Relaxed structures: Cs4AuH3

In Cs4AuH3, one Au atom in 4 was replaced by Zn, Ag or Hg. All runs used one cell of 32 atoms, in which the atoms and the lattice relaxed.

Cs4AuH3 (Pmmm), relaxed in r2SCAN:
{"group": "Pmmm", "cell": {"a": 4.633, "b": 6.789, "c": 9.509}, "sites": [["Au", "1e", 0, 0.5, 0], ["Cs", "1a", 0, 0, 0], ["Cs", "1c", 0, 0, 0.5], ["Cs", "2t", 0.5, 0.5, 0.2808], ["H", "1g", 0, 0.5, 0.5], ["H", "2s", 0.5, 0, 0.2616]]}

Cs4AuH3 (Pmmm), relaxed in r2SCAN+SOC:
{"group": "Pmmm", "cell": {"a": 4.628, "b": 6.782, "c": 9.503}, "sites": [["Au", "1e", 0, 0.5, 0], ["Cs", "1a", 0, 0, 0], ["Cs", "1c", 0, 0, 0.5], ["Cs", "2t", 0.5, 0.5, 0.2807], ["H", "1g", 0, 0.5, 0.5], ["H", "2s", 0.5, 0, 0.2616]]}

Zn substituting for Au in Cs4AuH3 (Pmmm), 1 in 4, relaxed in r2SCAN:
{"group": "Fmmm", "cell": {"a": 13.16, "b": 17.462, "c": 20.26}, "sites": [["Au", "4b", 0, 0, 0.5], ["Au", "8h", 0, 0.1523, 0], ["Cs", "8d", 0.25, 0, 0.25], ["Cs", "8e", 0.25, 0.25, 0], ["Cs", "8f", 0.25, 0.25, 0.25], ["Cs", "8g", 0.2479, 0, 0], ["Cs", "16m", 0, 0.1197, 0.1603], ["Cs", "16m", 0, 0.1345, 0.3691], ["H", "8c", 0, 0.25, 0.25], ["H", "8i", 0, 0, 0.268], ["H", "32p", 0.2494, 0.1258, 0.366], ["Zn", "4a", 0, 0, 0]]}

Zn substituting for Au in Cs4AuH3 (Pmmm), 1 in 4, relaxed in PBEsol:
{"group": "Fmmm", "cell": {"a": 12.878, "b": 17.143, "c": 19.801}, "sites": [["Au", "4b", 0, 0, 0.5], ["Au", "8h", 0, 0.1541, 0], ["Cs", "8d", 0.25, 0, 0.25], ["Cs", "8e", 0.25, 0.25, 0], ["Cs", "8f", 0.25, 0.25, 0.25], ["Cs", "8g", 0.2481, 0, 0], ["Cs", "16m", 0, 0.1197, 0.1603], ["Cs", "16m", 0, 0.1344, 0.3695], ["H", "8c", 0, 0.25, 0.25], ["H", "8i", 0, 0, 0.2684], ["H", "32p", 0.2495, 0.1257, 0.1336], ["Zn", "4a", 0, 0, 0]]}

Zn substituting for Au in Cs4AuH3 (Pmmm), 1 in 4, relaxed in r2SCAN+SOC:
{"group": "Fmmm", "cell": {"a": 13.152, "b": 17.439, "c": 20.263}, "sites": [["Au", "4b", 0, 0, 0.5], ["Au", "8h", 0, 0.1503, 0], ["Cs", "8d", 0.25, 0, 0.25], ["Cs", "8e", 0.25, 0.25, 0], ["Cs", "8f", 0.25, 0.25, 0.25], ["Cs", "8g", 0.248, 0, 0], ["Cs", "16m", 0, 0.1198, 0.1603], ["Cs", "16m", 0, 0.1346, 0.3692], ["H", "8c", 0, 0.25, 0.25], ["H", "8i", 0, 0, 0.268], ["H", "32p", 0.2491, 0.1259, 0.366], ["Zn", "4a", 0, 0, 0]]}

Ag substituting for Au in Cs4AuH3 (Pmmm), 1 in 4, relaxed in r2SCAN:
{"group": "Fmmm", "cell": {"a": 13.622, "b": 18.543, "c": 19.105}, "sites": [["Ag", "4a", 0, 0, 0], ["Au", "4b", 0, 0, 0.5], ["Au", "8h", 0, 0.2476, 0], ["Cs", "8d", 0.25, 0, 0.25], ["Cs", "8e", 0.25, 0.25, 0], ["Cs", "8f", 0.25, 0.25, 0.25], ["Cs", "8g", 0.2477, 0, 0.5], ["Cs", "16m", 0, 0.1256, 0.3607], ["Cs", "16m", 0, 0.1263, 0.1432], ["H", "8c", 0, 0.25, 0.25], ["H", "8i", 0, 0, 0.2514], ["H", "32p", 0.2489, 0.1253, 0.3688]]}

Ag substituting for Au in Cs4AuH3 (Pmmm), 1 in 4, relaxed in PBEsol:
{"group": "Fmmm", "cell": {"a": 13.332, "b": 18.123, "c": 18.746}, "sites": [["Ag", "4a", 0, 0, 0], ["Au", "4b", 0, 0, 0.5], ["Au", "8h", 0, 0.2467, 0], ["Cs", "8d", 0.25, 0, 0.25], ["Cs", "8e", 0.25, 0.25, 0], ["Cs", "8f", 0.25, 0.25, 0.25], ["Cs", "8g", 0.2478, 0, 0.5], ["Cs", "16m", 0, 0.1258, 0.3611], ["Cs", "16m", 0, 0.1261, 0.1432], ["H", "8c", 0, 0.25, 0.25], ["H", "8i", 0, 0, 0.2516], ["H", "32p", 0.249, 0.1253, 0.3688]]}

Ag substituting for Au in Cs4AuH3 (Pmmm), 1 in 4, relaxed in r2SCAN+SOC:
{"group": "Fmmm", "cell": {"a": 13.609, "b": 18.525, "c": 19.095}, "sites": [["Ag", "4a", 0, 0, 0], ["Au", "4b", 0, 0, 0.5], ["Au", "8h", 0, 0.2476, 0], ["Cs", "8d", 0.25, 0, 0.25], ["Cs", "8e", 0.25, 0.25, 0], ["Cs", "8f", 0.25, 0.25, 0.25], ["Cs", "8g", 0.2476, 0, 0.5], ["Cs", "16m", 0, 0.1256, 0.3608], ["Cs", "16m", 0, 0.1264, 0.1432], ["H", "8c", 0, 0.25, 0.25], ["H", "8i", 0, 0, 0.2513], ["H", "32p", 0.2489, 0.1253, 0.3688]]}

Hg substituting for Au in Cs4AuH3 (Pmmm), 1 in 4, relaxed in r2SCAN:
{"group": "Fmmm", "cell": {"a": 13.583, "b": 18.187, "c": 19.4}, "sites": [["Au", "4b", 0, 0, 0.5], ["Au", "8h", 0, 0.2317, 0], ["Cs", "8d", 0.25, 0, 0.25], ["Cs", "8e", 0.25, 0.25, 0], ["Cs", "8f", 0.25, 0.25, 0.25], ["Cs", "8g", 0.2439, 0, 0.5], ["Cs", "16m", 0, 0.1267, 0.15], ["Cs", "16m", 0, 0.1286, 0.3647], ["H", "8c", 0, 0.25, 0.25], ["H", "8i", 0, 0, 0.2556], ["H", "32p", 0.2486, 0.1246, 0.1315], ["Hg", "4a", 0, 0, 0]]}

Hg substituting for Au in Cs4AuH3 (Pmmm), 1 in 4, relaxed in PBEsol:
{"group": "Fmmm", "cell": {"a": 13.276, "b": 17.71, "c": 19.06}, "sites": [["Au", "4b", 0, 0, 0.5], ["Au", "8h", 0, 0.2275, 0], ["Cs", "8d", 0.25, 0, 0.25], ["Cs", "8e", 0.25, 0.25, 0], ["Cs", "8f", 0.25, 0.25, 0.25], ["Cs", "8g", 0.244, 0, 0.5], ["Cs", "16m", 0, 0.126, 0.1508], ["Cs", "16m", 0, 0.1293, 0.3656], ["H", "8c", 0, 0.25, 0.25], ["H", "8i", 0, 0, 0.2568], ["H", "32p", 0.2485, 0.1246, 0.1314], ["Hg", "4a", 0, 0, 0]]}

Hg substituting for Au in Cs4AuH3 (Pmmm), 1 in 4, relaxed in r2SCAN+SOC:
{"group": "Fmmm", "cell": {"a": 13.574, "b": 18.305, "c": 19.303}, "sites": [["Au", "4b", 0, 0, 0.5], ["Au", "8h", 0, 0.2358, 0], ["Cs", "8d", 0.25, 0, 0.25], ["Cs", "8e", 0.25, 0.25, 0], ["Cs", "8f", 0.25, 0.25, 0.25], ["Cs", "8g", 0.2446, 0, 0.5], ["Cs", "16m", 0, 0.1268, 0.1486], ["Cs", "16m", 0, 0.1279, 0.3641], ["H", "8c", 0, 0.25, 0.25], ["H", "8i", 0, 0, 0.2548], ["H", "32p", 0.2493, 0.1248, 0.1315], ["Hg", "4a", 0, 0, 0]]}
